Crystal record: CaZn5S4Se2 (P3m1)

CaZn5S4Se2 was modelled from MgZn5S4Se2 (P3m1; itself made from ZnS by substitution) by replacing Mg by Ca.

Method
The geometry is from r2SCAN (our DFT code, 500 eV cutoff) under symmetry constraints. Single-point runs followed with the hybrid HSE06 (VASP). Values from PBEsol (our DFT code) follow a separate relaxation.

Computing times, on virtual CPUs of a shared AMD EPYC server
Method | k-points | One run
r2SCAN (our DFT code) | 8×8×1 | 38 s on 1 CPU
PBEsol (our DFT code) | 8×8×1 | 25 s on 1 CPU
r2SCAN+rVV10 (VASP) | 8×8×1 | not given
DD-PBE0 (our DFT code) | 4×4×1 | 61 s on 1 CPU
HSE06 (VASP) | 4×4×1 | not given
One run is the wall time to compute the 12-atom cell from scratch, at fixed geometry with those k-points, plus any analysis of its bands, orbitals and charges, which differs between methods. One run of DD-PBE0 (our DFT code) leaves out the run for its permittivity. Semilocal runs correct the energies, forces and stresses of HSE06 (VASP) for a coarse k-mesh, and a single run's time leaves them out.

A machine-learned potential finds that this structure, once disturbed, distorts and gains at least 25 meV per atom. The formation energy's elemental references include the S8 molecule. The HSE06 k-mesh is coarse, which can put its gap about 0.05 eV off.

Properties
Method | Band gap (eV) | Formation energy (eV/atom) | Volume per atom (Å³) | Harmonic-mean electron mass (m_e)
r2SCAN | 1.93 | −1.062 | 22.12 | 0.204
HSE06 | 2.49 | n/a | n/a | 0.213
PBEsol | 1.37 | −0.881 | 21.66 | 0.168

In r2SCAN the gap is nearly direct; the valence edge is mainly Se p; the conduction edge is mainly Zn s and S s. SCAN+rVV10 in the program VASP has no result, as its relaxation didn't settle in 14 steps.

Stability
At 0 K, r2SCAN finds a vibration that is very soft or unstable.

Structure
data_CaZn5S4Se2
_symmetry_space_group_name_H-M 'P3m1'
_symmetry_Int_Tables_number 156
_cell_length_a 3.925
_cell_length_b 3.925
_cell_length_c 19.896
_cell_angle_alpha 90
_cell_angle_beta 90
_cell_angle_gamma 120
loop_
_atom_site_label
_atom_site_fract_x
_atom_site_fract_y
_atom_site_fract_z
Ca1 0 0 0.3388
S1 0.6667 0.3333 0.9533
S2 0 0 0.4775
S3 0 0 0.7997
S4 0.3333 0.6667 0.1076
Zn1 0.6667 0.3333 0.836
Zn2 0 0 0.6828
Zn3 0.6667 0.3333 0.1434
Zn4 0.3333 0.6667 0.5159
Zn5 0.3333 0.6667 0.9901
Se1 0.6667 0.3333 0.266
Se2 0.3333 0.6667 0.6389